Relaxed structures: Rh

In pure Rh, one Rh atom in 27 was replaced by Gd or Er. All runs used one cell of 27 atoms, in which the atoms and the lattice relaxed.

Rh (Fm-3m), relaxed in PBEsol:
{"group": "Fm-3m", "cell": {"a": 3.78}, "sites": [["Rh", "4a", 0, 0, 0]]}

Gd substituting for Rh in Rh (Fm-3m), 1 in 27, spin-polarized, relaxed in PBEsol:
{"group": "Fm-3m", "cell": {"a": 11.434}, "sites": [["Gd", "4a", 0, 0, 0], ["Rh", "24e", 0, 0, 0.3321], ["Rh", "32f", 0.1667, 0.1667, 0.3333], ["Rh", "48h", 0, 0.1688, 0.1688]]}

Gd substituting for Rh in Rh (Fm-3m), 1 in 27, spin-polarized, relaxed in r2SCAN:
{"group": "Fm-3m", "cell": {"a": 11.502}, "sites": [["Gd", "4a", 0, 0, 0], ["Rh", "24e", 0, 0, 0.332], ["Rh", "32f", 0.1667, 0.1667, 0.3333], ["Rh", "48h", 0, 0.1689, 0.1689]]}

Gd substituting for Rh in Rh (Fm-3m), 1 in 27, spin-polarized, relaxed in HSE06:
{"group": "Fm-3m", "cell": {"a": 11.445}, "sites": [["Gd", "4a", 0, 0, 0], ["Rh", "24e", 0, 0, 0.3295], ["Rh", "32f", 0.1664, 0.1664, 0.3336], ["Rh", "48h", 0, 0.1685, 0.1685]]}
